Relaxed structures from a DFT study of interstitial Al in HfO2 (P42/nmc)

They can include metastable forms and reference structures, such as a clean host or a free molecule. Learned potentials proposed many of the starting structures, and made any amorphous part.

A periodic cell (AlHf20O40, charge +3), relaxed in r2SCAN:
61
Lattice="3.5764 7.1528 -5.2019 3.5764 7.1528 5.2019 7.1528 -3.5764 -5.2019" pbc="T T T"
O 9.76 2.648 -7.921
O 7.971 4.444 -7.548
Hf 9.725 4.47 -6.501
Hf 6.219 4.578 -6.471
O 6.242 6.563 -5.773
O 6.284 2.666 -5.414
O 9.793 2.704 -5.391
O 9.853 6.228 -5.358
O 13.466 9.832 -5.346
O 4.59 4.508 -4.953
O 11.603 8.107 -4.951
O 8.135 0.827 -4.909
O 7.932 4.54 -4.945
O 8.093 8.022 -4.769
Al 6.244 8.027 -4.523
Hf 4.631 2.67 -3.952
Hf 8.023 2.701 -4.013
Hf 11.636 6.296 -4.036
Hf 7.806 -0.867 -3.759
Hf 4.275 6.157 -3.806
Hf 8.27 6.215 -3.752
Hf 11.601 9.817 -3.791
Hf 8.203 9.912 -3.835
O 6.228 6.661 -3.254
O 6.264 9.388 -3.245
O 2.714 2.711 -3.086
O 6.077 -0.934 -2.764
O 9.665 2.604 -2.781
O 6.373 2.7 -2.795
O 9.996 6.23 -2.759
O 9.857 9.817 -2.742
O 4.592 0.994 -2.435
O 7.974 11.56 -2.358
O 8.029 0.632 -2.275
O 4.511 4.521 -2.347
O 8.035 4.639 -2.325
O 11.653 8.027 -2.322
O 8.141 7.92 -2.238
O 4.352 8.098 -2.209
Hf 2.666 0.883 -2.001
Hf 6.273 4.343 -1.274
Hf 2.68 4.363 -1.257
Hf 6.246 8.029 -1.326
Hf 9.883 8.029 -1.276
Hf 6.213 11.719 -1.26
Hf 6.25 0.851 -1.247
Hf 9.803 4.472 -1.234
O 2.674 2.359 -0.561
O 6.355 6.173 -0.497
O 6.235 9.888 -0.474
O 6.179 2.649 -0.163
O 9.811 6.248 -0.16
O 4.346 4.425 0.243
O 8.051 4.369 0.238
O 4.63 8.005 0.329
O 7.963 8.059 0.279
O 0.823 0.884 0.456
Hf 8.005 6.195 1.148
Hf 4.258 6.244 1.285
O 6.2 6.2 2.106
O 4.311 7.863 2.81

A periodic cell (AlHf20O40, charge +1), relaxed in r2SCAN:
61
Lattice="3.5764 7.1528 -5.2019 3.5764 7.1528 5.2019 7.1528 -3.5764 -5.2019" pbc="T T T"
O 9.584 2.744 -7.931
O 8.01 4.706 -7.44
Hf 6.279 4.444 -6.419
Hf 9.818 4.398 -6.437
Hf 9.867 7.897 -6.346
O 6.336 6.467 -5.821
O 6.247 2.602 -5.453
O 9.831 2.606 -5.391
O 9.797 6.142 -5.293
O 13.321 9.8 -5.337
O 4.508 4.483 -4.953
O 8.059 0.808 -4.874
O 7.987 4.381 -4.876
O 11.529 7.971 -4.855
O 8.089 7.898 -4.809
Al 6.238 7.765 -4.464
Hf 4.568 2.602 -4.063
Hf 11.591 6.194 -3.884
Hf 11.471 9.776 -3.902
Hf 8.157 -1.016 -3.808
Hf 8.032 2.566 -3.821
Hf 8.231 6.035 -3.774
Hf 7.97 9.733 -3.801
Hf 4.131 6.09 -3.748
O 6.223 6.378 -3.279
O 2.745 2.636 -3.081
O 6.224 3.002 -2.944
O 9.816 2.79 -2.819
O 9.807 9.923 -2.772
O 6.397 -0.914 -2.683
O 9.892 6.243 -2.709
O 4.715 0.978 -2.452
O 4.337 4.598 -2.281
O 11.626 7.945 -2.263
O 4.402 7.951 -2.293
O 8.098 8.068 -2.275
O 8.185 11.957 -2.289
O 7.949 1.181 -2.18
O 8.036 4.615 -2.2
Hf 2.782 0.871 -1.933
Hf 6.242 7.97 -1.38
Hf 6.33 11.683 -1.354
Hf 6.172 4.319 -1.268
Hf 9.869 4.388 -1.252
Hf 2.625 4.366 -1.171
Hf 9.847 7.924 -1.217
O 6.001 6.18 -0.575
O 6.33 9.825 -0.475
O 2.654 2.388 -0.428
O 6.181 2.577 -0.204
O 9.89 6.14 -0.123
O 8.075 7.922 0.224
O 4.411 4.337 0.272
O 7.91 4.435 0.343
O 4.446 8.04 0.256
O 0.832 0.709 0.374
Hf 4.442 6.174 1.195
Hf 8.271 6.174 1.344
O 6.341 6.526 1.907
O 2.689 3.416 2.171
O 4.424 8.079 2.826

A periodic cell (AlHf20O40, charge +2, atomic moments summing to 0.7 μB), relaxed in r2SCAN:
61
Lattice="3.5764 7.1528 -5.2019 3.5764 7.1528 5.2019 7.1528 -3.5764 -5.2019" pbc="T T T"
O 9.734 2.63 -7.895
O 7.984 4.499 -7.594
Hf 9.707 4.479 -6.483
Hf 6.203 4.593 -6.513
O 6.192 6.6 -5.834
O 6.275 2.716 -5.418
O 9.782 2.679 -5.4
O 9.864 6.24 -5.347
O 13.452 9.841 -5.299
O 7.809 4.623 -5.048
O 4.598 4.561 -4.946
O 11.681 8.027 -4.878
O 8.111 0.874 -4.84
O 8.075 8.016 -4.8
Al 6.232 8.025 -4.565
Hf 4.605 2.675 -4.016
Hf 8.049 2.867 -3.991
Hf 11.532 6.206 -3.946
Hf 7.817 -0.834 -3.774
Hf 4.263 6.194 -3.77
Hf 8.273 6.192 -3.778
Hf 11.607 9.769 -3.799
Hf 8.212 9.888 -3.801
O 6.248 6.666 -3.287
O 6.242 9.376 -3.274
O 2.691 2.712 -3.128
O 6.093 -0.921 -2.757
O 6.371 2.673 -2.782
O 9.636 2.541 -2.679
O 9.931 6.301 -2.677
O 9.878 9.882 -2.733
O 4.584 1.003 -2.438
O 7.992 4.588 -2.377
O 7.952 11.57 -2.375
O 4.497 4.518 -2.343
O 8.15 8.04 -2.277
O 11.624 8.031 -2.259
O 8.062 0.52 -2.176
O 4.344 8.013 -2.19
Hf 2.666 0.89 -2.05
Hf 6.258 8.02 -1.357
Hf 6.25 0.839 -1.284
Hf 6.236 4.305 -1.253
Hf 2.655 4.371 -1.253
Hf 9.757 4.442 -1.253
Hf 9.84 8.032 -1.207
Hf 6.235 11.693 -1.189
O 2.635 2.369 -0.589
O 6.496 6.164 -0.575
O 6.508 9.846 -0.503
O 9.819 6.201 -0.158
O 6.211 2.596 -0.135
O 8.037 4.327 0.212
O 4.397 4.432 0.242
O 4.775 8.007 0.314
O 8.106 8.013 0.283
O 0.814 0.888 0.473
Hf 8.008 6.141 1.141
Hf 4.163 6.283 1.306
O 6.17 6.222 2.046
O 4.282 7.937 2.788

A periodic cell (AlHf20O40, charge +1), relaxed in r2SCAN:
61
Lattice="3.5764 7.1528 -5.2019 3.5764 7.1528 5.2019 7.1528 -3.5764 -5.2019" pbc="T T T"
O 9.779 2.494 -7.941
O 9.7 6.137 -7.813
O 8.049 4.312 -7.338
Hf 6.25 4.59 -6.479
Hf 9.808 4.502 -6.309
O 6.312 6.56 -5.789
O 9.844 2.617 -5.404
O 6.338 2.752 -5.398
O 9.857 6.356 -5.331
O 13.434 9.93 -5.311
O 8.341 0.685 -5.067
O 4.521 4.494 -4.974
O 11.643 8.216 -4.998
O 8.071 4.483 -4.739
O 8.1 8.032 -4.698
Al 6.26 8.041 -4.561
Hf 11.658 6.427 -4.06
Hf 8.02 2.422 -3.997
Hf 4.841 2.634 -3.869
Hf 7.763 -0.833 -3.773
Hf 4.285 6.183 -3.78
Hf 8.22 9.87 -3.787
Hf 8.286 6.206 -3.705
Hf 11.6 9.917 -3.741
O 6.25 6.697 -3.265
O 6.243 9.397 -3.273
O 2.762 2.717 -3.15
O 9.669 2.68 -2.759
O 10.039 6.186 -2.742
O 9.862 9.862 -2.679
O 6.509 2.834 -2.618
O 8.123 0.733 -2.38
O 4.649 1.008 -2.394
O 4.595 4.479 -2.375
O 11.624 7.992 -2.37
O 8.001 11.613 -2.364
O 4.319 7.981 -2.248
O 8.166 7.985 -2.156
Hf 2.691 0.886 -2.063
O 8.01 4.9 -2.077
Hf 6.219 8.063 -1.366
Hf 6.363 0.93 -1.299
Hf 2.728 4.333 -1.336
Hf 9.849 4.488 -1.296
Hf 9.936 8.044 -1.174
Hf 6.273 11.8 -1.229
Hf 6.281 4.401 -1.13
O 2.755 2.3 -0.634
O 5.966 9.927 -0.602
O 5.919 6.257 -0.484
O 9.797 6.214 -0.155
O 6.206 2.648 -0.08
O 4.338 4.348 0.253
O 4.38 8.097 0.347
O 7.672 8.136 0.29
O 0.852 0.906 0.421
O 7.914 4.514 0.428
Hf 4.338 6.244 1.199
Hf 8.197 6.421 1.235
O 6.305 6.196 2.084
O 4.363 7.788 2.817

A periodic cell (AlHf20O40, charge +3), relaxed in HSE06:
61
Lattice="3.5764 7.1528 -5.2019 3.5764 7.1528 5.2019 7.1528 -3.5764 -5.2019" pbc="T T T"
O 9.763 2.646 -7.905
O 7.977 4.448 -7.571
Hf 9.728 4.47 -6.509
Hf 6.223 4.578 -6.471
O 6.242 6.56 -5.748
O 6.287 2.663 -5.399
O 9.791 2.704 -5.379
O 9.851 6.229 -5.348
O 13.459 9.835 -5.326
O 4.587 4.511 -4.967
O 7.933 4.534 -4.962
O 11.6 8.107 -4.969
O 8.135 0.83 -4.927
O 8.088 8.025 -4.783
Al 6.244 8.027 -4.519
Hf 4.625 2.669 -3.956
Hf 8.024 2.699 -4.004
Hf 11.636 6.294 -4.038
Hf 7.807 -0.869 -3.759
Hf 4.276 6.163 -3.803
Hf 8.268 6.215 -3.754
Hf 11.602 9.817 -3.786
Hf 8.204 9.909 -3.827
O 6.231 6.664 -3.243
O 6.262 9.387 -3.235
O 2.711 2.71 -3.067
O 9.672 2.616 -2.764
O 6.369 2.691 -2.777
O 6.078 -0.928 -2.749
O 9.993 6.229 -2.743
O 9.857 9.823 -2.722
O 4.587 0.99 -2.455
O 4.515 4.512 -2.362
O 7.969 11.564 -2.371
O 8.038 0.643 -2.286
O 8.025 4.634 -2.333
O 8.144 7.928 -2.258
O 11.649 8.025 -2.346
O 4.348 8.094 -2.233
Hf 2.668 0.881 -1.977
Hf 6.247 0.852 -1.252
Hf 6.269 4.333 -1.263
Hf 2.676 4.36 -1.259
Hf 6.245 8.03 -1.331
Hf 9.883 8.027 -1.283
Hf 9.806 4.471 -1.24
Hf 6.217 11.727 -1.249
O 2.675 2.361 -0.536
O 6.345 6.17 -0.481
O 6.238 9.89 -0.457
O 6.186 2.645 -0.141
O 9.811 6.246 -0.15
O 4.348 4.421 0.229
O 8.053 4.368 0.221
O 4.621 8.007 0.304
O 7.965 8.056 0.258
O 0.83 0.884 0.439
Hf 8.004 6.195 1.145
Hf 4.266 6.244 1.281
O 6.204 6.2 2.124
O 4.317 7.875 2.785

A periodic cell (AlHf20O40, charge +2, net moment 1 μB), relaxed in HSE06:
61
Lattice="3.5764 7.1528 -5.2019 3.5764 7.1528 5.2019 7.1528 -3.5764 -5.2019" pbc="T T T"
O 9.736 2.632 -7.88
O 7.987 4.5 -7.617
Hf 9.707 4.482 -6.493
Hf 6.201 4.595 -6.516
O 6.189 6.601 -5.813
O 6.279 2.717 -5.403
O 9.78 2.674 -5.398
O 9.864 6.244 -5.341
O 13.448 9.842 -5.281
O 7.817 4.626 -5.066
O 4.6 4.565 -4.96
O 8.114 0.875 -4.857
O 11.677 8.028 -4.893
O 8.071 8.016 -4.814
Al 6.233 8.023 -4.563
Hf 4.602 2.676 -4.018
Hf 8.052 2.873 -3.988
Hf 11.533 6.206 -3.943
Hf 7.821 -0.835 -3.773
Hf 4.264 6.196 -3.765
Hf 8.274 6.195 -3.777
Hf 11.606 9.768 -3.791
Hf 8.21 9.885 -3.796
O 6.25 6.667 -3.278
O 6.242 9.372 -3.266
O 2.688 2.715 -3.109
O 6.371 2.667 -2.763
O 6.092 -0.916 -2.744
O 9.64 2.554 -2.666
O 9.931 6.293 -2.662
O 9.876 9.881 -2.714
O 4.584 1 -2.461
O 4.5 4.51 -2.358
O 7.983 4.587 -2.383
O 7.943 11.57 -2.389
O 8.155 8.041 -2.292
O 11.622 8.025 -2.283
O 8.069 0.525 -2.182
O 4.34 8.016 -2.207
Hf 2.672 0.888 -2.032
Hf 6.258 8.021 -1.36
Hf 6.251 0.844 -1.29
Hf 2.654 4.362 -1.256
Hf 9.761 4.44 -1.252
Hf 6.229 4.296 -1.244
Hf 9.843 8.034 -1.21
Hf 6.235 11.699 -1.18
O 2.636 2.366 -0.568
O 6.485 6.16 -0.564
O 6.509 9.848 -0.489
O 6.215 2.595 -0.115
O 9.82 6.2 -0.145
O 8.039 4.322 0.193
O 4.393 4.428 0.226
O 4.763 8.009 0.299
O 8.105 8.011 0.265
O 0.818 0.887 0.46
Hf 8.005 6.139 1.136
Hf 4.167 6.283 1.304
O 6.171 6.222 2.063
O 4.289 7.942 2.771

A periodic cell (AlHf20O40, charge +1), relaxed in HSE06:
61
Lattice="3.5764 7.1528 -5.2019 3.5764 7.1528 5.2019 7.1528 -3.5764 -5.2019" pbc="T T T"
O 9.585 2.746 -7.912
O 8.011 4.704 -7.456
Hf 6.279 4.442 -6.42
Hf 9.815 4.401 -6.432
Hf 9.863 7.898 -6.346
O 6.338 6.462 -5.799
O 6.251 2.601 -5.438
O 9.829 2.606 -5.374
O 9.801 6.148 -5.277
O 13.316 9.805 -5.316
O 4.509 4.491 -4.964
O 8.059 0.81 -4.891
O 7.99 4.385 -4.889
O 11.54 7.976 -4.874
O 8.082 7.904 -4.822
Al 6.239 7.762 -4.463
Hf 4.562 2.603 -4.068
Hf 11.594 6.198 -3.885
Hf 11.472 9.778 -3.899
Hf 8.155 -1.019 -3.81
Hf 8.033 2.567 -3.817
Hf 8.232 6.038 -3.77
Hf 7.968 9.73 -3.802
Hf 4.13 6.1 -3.743
O 6.223 6.38 -3.268
O 2.745 2.644 -3.065
O 6.219 2.996 -2.937
O 9.817 2.788 -2.802
O 9.808 9.919 -2.757
O 6.396 -0.915 -2.665
O 9.894 6.239 -2.695
O 4.713 0.974 -2.471
O 4.338 4.591 -2.292
O 11.626 7.947 -2.286
O 4.397 7.952 -2.307
O 8.101 8.064 -2.289
O 8.186 11.952 -2.301
O 7.943 1.179 -2.188
O 8.036 4.609 -2.209
Hf 2.782 0.87 -1.921
Hf 6.243 7.967 -1.385
Hf 6.172 4.313 -1.261
Hf 9.871 4.387 -1.252
Hf 6.328 11.684 -1.347
Hf 2.62 4.368 -1.173
Hf 9.849 7.926 -1.218
O 5.999 6.18 -0.565
O 6.333 9.82 -0.466
O 2.649 2.397 -0.411
O 6.186 2.575 -0.187
O 9.893 6.141 -0.112
O 8.069 7.919 0.207
O 4.451 8.044 0.238
O 4.406 4.332 0.253
O 7.914 4.435 0.327
O 0.842 0.714 0.359
Hf 4.443 6.173 1.193
Hf 8.274 6.175 1.347
O 6.343 6.521 1.917
O 2.686 3.412 2.162
O 4.426 8.078 2.809

A periodic cell (AlHf20O40, charge +2, net moment 1 μB), relaxed in HSE06:
61
Lattice="3.5764 7.1528 -5.2019 3.5764 7.1528 5.2019 7.1528 -3.5764 -5.2019" pbc="T T T"
O 9.856 2.671 -7.964
O 7.98 4.306 -7.46
Hf 9.768 4.43 -6.48
Hf 6.186 4.532 -6.524
O 6.072 6.421 -5.726
O 9.769 2.63 -5.377
O 6.294 2.71 -5.381
O 13.467 9.876 -5.363
O 9.883 6.226 -5.34
O 4.43 4.42 -5.009
O 8.056 0.808 -4.882
O 8.003 4.533 -4.899
O 11.643 8.087 -4.904
O 8.057 7.965 -4.848
Al 6.248 8.029 -4.567
Hf 11.705 6.173 -4.08
Hf 8.029 2.675 -4.021
Hf 4.646 2.671 -3.891
Hf 4.338 6.135 -3.911
Hf 8.15 9.931 -3.914
Hf 7.755 -0.888 -3.731
Hf 8.319 6.223 -3.729
Hf 11.605 9.814 -3.72
O 6.24 6.687 -3.272
O 6.254 9.37 -3.268
O 2.72 2.86 -3.011
O 6.396 2.702 -2.752
O 9.781 9.815 -2.762
O 6.018 -0.971 -2.732
O 9.663 2.621 -2.749
O 10.056 6.308 -2.733
O 4.591 0.978 -2.468
O 4.6 4.556 -2.401
O 7.891 11.511 -2.403
O 8.016 0.615 -2.255
O 8.056 4.696 -2.275
O 8.137 7.908 -2.284
O 4.354 8.141 -2.291
O 11.661 8.197 -2.238
Hf 2.666 0.883 -1.951
Hf 6.244 8.026 -1.406
Hf 2.73 4.382 -1.322
Hf 9.871 8.053 -1.266
Hf 6.242 0.825 -1.228
Hf 6.307 4.341 -1.216
Hf 9.823 4.501 -1.226
Hf 6.186 11.714 -1.209
O 2.848 2.494 -0.515
O 6.41 6.227 -0.484
O 6.108 9.825 -0.47
O 6.185 2.606 -0.159
O 9.768 6.25 -0.139
O 4.49 4.492 0.189
O 4.466 7.919 0.193
O 8.042 8.128 0.204
O 0.864 0.945 0.349
O 8.011 4.388 0.287
Hf 7.944 6.292 1.124
Hf 4.258 6.231 1.319
O 6.189 6.063 2.18
O 4.315 7.93 2.725

A periodic cell (AlHf20O40, charge +1), relaxed in HSE06:
61
Lattice="3.5764 7.1528 -5.2019 3.5764 7.1528 5.2019 7.1528 -3.5764 -5.2019" pbc="T T T"
O 9.785 2.501 -7.923
O 9.703 6.156 -7.801
O 8.053 4.329 -7.364
Hf 6.251 4.599 -6.485
Hf 9.806 4.501 -6.31
O 6.304 6.561 -5.767
O 9.836 2.614 -5.39
O 6.34 2.759 -5.401
O 9.858 6.358 -5.32
O 13.434 9.929 -5.291
O 8.329 0.686 -5.082
O 4.521 4.495 -4.989
O 11.642 8.22 -5.013
O 8.061 4.483 -4.761
O 8.095 8.032 -4.706
Al 6.261 8.043 -4.558
Hf 11.662 6.428 -4.064
Hf 8.016 2.419 -3.994
Hf 4.841 2.63 -3.871
Hf 7.763 -0.834 -3.775
Hf 4.29 6.186 -3.777
Hf 8.217 9.87 -3.781
Hf 8.286 6.206 -3.706
Hf 11.602 9.919 -3.733
O 6.253 6.7 -3.255
O 6.241 9.396 -3.265
O 2.763 2.714 -3.132
O 9.664 2.685 -2.742
O 10.042 6.181 -2.731
O 9.86 9.866 -2.667
O 6.506 2.815 -2.607
O 8.134 0.734 -2.383
O 4.642 1.004 -2.403
O 4.606 4.476 -2.393
O 11.619 7.996 -2.391
O 7.998 11.619 -2.38
O 4.313 7.984 -2.262
O 8.17 7.984 -2.17
O 8 4.891 -2.088
Hf 2.684 0.887 -2.037
Hf 6.219 8.063 -1.37
Hf 6.365 0.929 -1.299
Hf 2.73 4.33 -1.344
Hf 9.842 4.479 -1.304
Hf 9.934 8.039 -1.177
Hf 6.284 11.804 -1.218
Hf 6.28 4.393 -1.122
O 2.758 2.301 -0.611
O 5.971 9.93 -0.59
O 5.921 6.254 -0.473
O 9.795 6.202 -0.153
O 6.208 2.642 -0.063
O 4.336 4.343 0.236
O 4.38 8.098 0.331
O 7.682 8.133 0.28
O 0.858 0.907 0.41
O 7.919 4.514 0.413
Hf 4.343 6.242 1.196
Hf 8.196 6.423 1.241
O 6.311 6.194 2.104
O 4.361 7.788 2.797

A periodic cell (AlHf20O40, charge +3), relaxed in DD-RSH-CAM:
61
Lattice="3.5764 7.1528 -5.2019 3.5764 7.1528 5.2019 7.1528 -3.5764 -5.2019" pbc="T T T"
O 9.763 2.648 -7.912
O 7.976 4.446 -7.565
Hf 9.729 4.471 -6.51
Hf 6.224 4.575 -6.468
O 6.242 6.565 -5.748
O 6.286 2.661 -5.399
O 9.791 2.706 -5.379
O 9.848 6.233 -5.351
O 13.462 9.836 -5.331
O 4.588 4.509 -4.962
O 7.936 4.533 -4.958
O 11.601 8.106 -4.965
O 8.132 0.83 -4.925
O 8.079 8.025 -4.774
Al 6.244 8.027 -4.52
Hf 4.623 2.666 -3.956
Hf 8.024 2.698 -4.005
Hf 11.634 6.293 -4.038
Hf 7.811 -0.87 -3.758
Hf 4.278 6.164 -3.805
Hf 8.264 6.215 -3.752
Hf 11.603 9.817 -3.787
Hf 8.202 9.907 -3.828
O 6.23 6.674 -3.251
O 6.263 9.378 -3.243
O 2.708 2.701 -3.07
O 6.081 -0.929 -2.755
O 9.674 2.614 -2.77
O 6.367 2.695 -2.783
O 9.989 6.23 -2.75
O 9.857 9.821 -2.728
O 4.586 0.991 -2.451
O 4.513 4.514 -2.358
O 7.972 11.563 -2.367
O 8.036 0.643 -2.284
O 8.027 4.634 -2.329
O 8.145 7.927 -2.254
O 11.65 8.026 -2.341
O 4.348 8.095 -2.229
Hf 2.668 0.881 -1.974
Hf 6.246 0.853 -1.254
Hf 6.27 4.333 -1.263
Hf 2.676 4.362 -1.257
Hf 6.245 8.03 -1.331
Hf 9.882 8.025 -1.284
Hf 9.808 4.471 -1.242
Hf 6.216 11.727 -1.25
O 2.675 2.356 -0.536
O 6.348 6.169 -0.485
O 6.235 9.891 -0.462
O 9.813 6.243 -0.152
O 6.184 2.644 -0.145
O 4.346 4.421 0.234
O 8.053 4.369 0.225
O 4.618 8.008 0.306
O 7.967 8.055 0.261
O 0.839 0.884 0.447
Hf 8.006 6.196 1.145
Hf 4.269 6.246 1.282
O 6.207 6.208 2.123
O 4.318 7.875 2.788

A periodic cell (AlHf20O40, charge +2, net moment 1 μB), relaxed in DD-RSH-CAM:
61
Lattice="3.5764 7.1528 -5.2019 3.5764 7.1528 5.2019 7.1528 -3.5764 -5.2019" pbc="T T T"
O 9.737 2.633 -7.887
O 7.986 4.499 -7.612
Hf 9.708 4.481 -6.494
Hf 6.204 4.591 -6.51
O 6.192 6.606 -5.809
O 6.276 2.713 -5.404
O 9.781 2.673 -5.4
O 9.859 6.248 -5.343
O 13.45 9.843 -5.287
O 7.817 4.62 -5.062
O 4.599 4.562 -4.956
O 8.111 0.871 -4.857
O 11.677 8.03 -4.89
O 8.063 8.017 -4.803
Al 6.233 8.024 -4.562
Hf 4.599 2.672 -4.02
Hf 8.052 2.866 -3.987
Hf 11.532 6.208 -3.944
Hf 7.824 -0.836 -3.772
Hf 4.265 6.197 -3.768
Hf 8.269 6.194 -3.778
Hf 11.607 9.77 -3.793
Hf 8.209 9.884 -3.795
O 6.249 6.676 -3.285
O 6.242 9.365 -3.273
O 2.685 2.705 -3.111
O 6.368 2.671 -2.769
O 6.095 -0.917 -2.749
O 9.646 2.551 -2.672
O 9.926 6.296 -2.67
O 9.877 9.879 -2.72
O 4.582 1.001 -2.458
O 4.498 4.514 -2.353
O 7.984 4.585 -2.382
O 7.948 11.57 -2.384
O 8.154 8.041 -2.287
O 11.624 8.027 -2.279
O 8.066 0.527 -2.181
O 4.34 8.015 -2.204
Hf 2.672 0.889 -2.026
Hf 6.257 8.021 -1.36
Hf 6.248 0.845 -1.292
Hf 2.654 4.364 -1.254
Hf 9.763 4.441 -1.255
Hf 6.23 4.297 -1.245
Hf 9.842 8.031 -1.212
Hf 6.235 11.7 -1.183
O 2.637 2.361 -0.567
O 6.485 6.159 -0.566
O 6.506 9.85 -0.495
O 6.212 2.595 -0.119
O 9.821 6.197 -0.147
O 8.04 4.325 0.196
O 4.391 4.426 0.231
O 4.761 8.013 0.3
O 8.108 8.01 0.266
O 0.828 0.887 0.469
Hf 8.008 6.14 1.136
Hf 4.173 6.286 1.303
O 6.176 6.231 2.066
O 4.291 7.944 2.773

A periodic cell (AlHf20O40, charge +1), relaxed in DD-RSH-CAM:
61
Lattice="3.5764 7.1528 -5.2019 3.5764 7.1528 5.2019 7.1528 -3.5764 -5.2019" pbc="T T T"
O 9.59 2.747 -7.921
O 8.011 4.703 -7.451
Hf 6.279 4.443 -6.419
Hf 9.816 4.402 -6.434
Hf 9.861 7.899 -6.347
O 6.337 6.468 -5.799
O 6.248 2.602 -5.44
O 9.83 2.606 -5.378
O 9.801 6.149 -5.28
O 13.322 9.804 -5.322
O 4.508 4.488 -4.96
O 8.059 0.811 -4.889
O 7.992 4.385 -4.885
O 11.534 7.975 -4.87
O 8.075 7.903 -4.813
Al 6.239 7.759 -4.468
Hf 4.563 2.604 -4.067
Hf 11.591 6.198 -3.885
Hf 11.475 9.778 -3.901
Hf 8.155 -1.017 -3.81
Hf 8.033 2.568 -3.818
Hf 8.232 6.04 -3.772
Hf 7.969 9.732 -3.802
Hf 4.134 6.101 -3.745
O 6.225 6.389 -3.277
O 2.743 2.634 -3.071
O 6.219 2.993 -2.938
O 9.816 2.785 -2.804
O 9.811 9.919 -2.763
O 6.394 -0.915 -2.671
O 9.892 6.239 -2.699
O 4.706 0.971 -2.465
O 4.337 4.592 -2.291
O 11.626 7.944 -2.28
O 4.398 7.954 -2.3
O 8.101 8.065 -2.282
O 8.186 11.949 -2.298
O 7.942 1.177 -2.188
O 8.037 4.611 -2.209
Hf 2.777 0.872 -1.92
Hf 6.243 7.967 -1.381
Hf 6.327 11.682 -1.352
Hf 6.173 4.312 -1.262
Hf 9.871 4.388 -1.253
Hf 2.621 4.371 -1.172
Hf 9.849 7.926 -1.217
O 6 6.178 -0.567
O 6.334 9.82 -0.471
O 2.649 2.397 -0.414
O 6.189 2.574 -0.191
O 9.889 6.139 -0.115
O 8.076 7.919 0.214
O 4.448 8.043 0.243
O 4.406 4.333 0.254
O 7.917 4.432 0.331
O 0.85 0.714 0.368
Hf 4.442 6.173 1.193
Hf 8.269 6.173 1.347
O 6.341 6.523 1.919
O 2.687 3.414 2.16
O 4.424 8.08 2.81

A periodic cell (AlHf20O40, charge +2, net moment 1 μB), relaxed in DD-RSH-CAM:
61
Lattice="3.5764 7.1528 -5.2019 3.5764 7.1528 5.2019 7.1528 -3.5764 -5.2019" pbc="T T T"
O 9.856 2.672 -7.969
O 7.981 4.303 -7.456
Hf 9.769 4.433 -6.479
Hf 6.186 4.53 -6.524
O 6.075 6.418 -5.722
O 9.771 2.63 -5.379
O 6.293 2.709 -5.383
O 13.472 9.875 -5.368
O 9.878 6.233 -5.343
O 4.431 4.42 -5.005
O 8.047 0.81 -4.877
O 8.012 4.531 -4.894
O 11.645 8.089 -4.903
O 8.048 7.967 -4.838
Al 6.248 8.028 -4.568
Hf 11.698 6.18 -4.082
Hf 8.029 2.674 -4.023
Hf 4.643 2.668 -3.892
Hf 4.337 6.136 -3.914
Hf 8.15 9.93 -3.917
Hf 7.762 -0.888 -3.73
Hf 8.311 6.223 -3.728
Hf 11.605 9.815 -3.717
O 6.237 6.698 -3.278
O 6.257 9.359 -3.274
O 2.716 2.851 -3.014
O 9.666 2.616 -2.758
O 6.393 2.708 -2.76
O 9.782 9.815 -2.767
O 6.024 -0.972 -2.74
O 10.049 6.308 -2.741
O 4.591 0.98 -2.464
O 4.597 4.557 -2.399
O 7.895 11.51 -2.401
O 8.014 0.615 -2.251
O 8.057 4.697 -2.271
O 8.137 7.905 -2.279
O 4.354 8.144 -2.285
O 11.66 8.2 -2.234
Hf 2.666 0.883 -1.944
Hf 6.244 8.027 -1.409
Hf 2.729 4.383 -1.322
Hf 9.87 8.05 -1.265
Hf 6.239 0.828 -1.232
Hf 6.306 4.341 -1.217
Hf 9.826 4.498 -1.229
Hf 6.188 11.714 -1.211
O 2.844 2.497 -0.512
O 6.413 6.227 -0.486
O 6.104 9.825 -0.473
O 6.179 2.606 -0.164
O 9.773 6.243 -0.142
O 4.488 4.492 0.193
O 4.463 7.926 0.2
O 8.046 8.122 0.21
O 8.008 4.386 0.288
O 0.874 0.942 0.36
Hf 7.95 6.286 1.122
Hf 4.262 6.234 1.317
O 6.194 6.07 2.177
O 4.316 7.928 2.729

A periodic cell (AlHf20O40, charge +1), relaxed in DD-RSH-CAM:
61
Lattice="3.5764 7.1528 -5.2019 3.5764 7.1528 5.2019 7.1528 -3.5764 -5.2019" pbc="T T T"
O 9.784 2.502 -7.928
O 9.709 6.154 -7.809
O 8.051 4.328 -7.361
Hf 6.25 4.597 -6.483
Hf 9.807 4.503 -6.314
O 6.302 6.564 -5.764
O 9.839 2.619 -5.39
O 6.337 2.761 -5.403
O 9.858 6.361 -5.323
O 13.438 9.93 -5.297
O 8.329 0.695 -5.079
O 4.522 4.498 -4.984
O 11.642 8.217 -5.01
O 8.066 4.487 -4.763
O 8.085 8.033 -4.696
Al 6.261 8.042 -4.555
Hf 11.66 6.424 -4.065
Hf 8.016 2.428 -3.991
Hf 4.833 2.626 -3.873
Hf 7.77 -0.83 -3.777
Hf 4.29 6.188 -3.776
Hf 8.216 9.871 -3.785
Hf 8.282 6.207 -3.704
Hf 11.603 9.916 -3.735
O 6.252 6.707 -3.261
O 6.243 9.388 -3.27
O 2.756 2.704 -3.127
O 9.669 2.681 -2.747
O 10.038 6.182 -2.737
O 9.86 9.867 -2.676
O 6.497 2.817 -2.613
O 8.133 0.738 -2.381
O 4.639 1.001 -2.403
O 4.599 4.476 -2.387
O 11.62 7.996 -2.387
O 7.999 11.616 -2.375
O 4.316 7.983 -2.256
O 8.172 7.983 -2.167
O 8.003 4.886 -2.089
Hf 2.685 0.885 -2.03
Hf 6.221 8.062 -1.369
Hf 6.362 0.928 -1.303
Hf 2.726 4.334 -1.339
Hf 9.846 4.479 -1.307
Hf 9.934 8.039 -1.179
Hf 6.282 11.804 -1.218
Hf 6.279 4.392 -1.126
O 2.755 2.297 -0.605
O 5.972 9.93 -0.591
O 5.924 6.251 -0.477
O 9.801 6.198 -0.156
O 6.205 2.641 -0.069
O 4.338 4.346 0.24
O 4.377 8.098 0.331
O 7.682 8.127 0.282
O 0.867 0.906 0.422
O 7.919 4.511 0.413
Hf 4.347 6.245 1.195
Hf 8.197 6.418 1.24
O 6.312 6.203 2.105
O 4.364 7.789 2.798
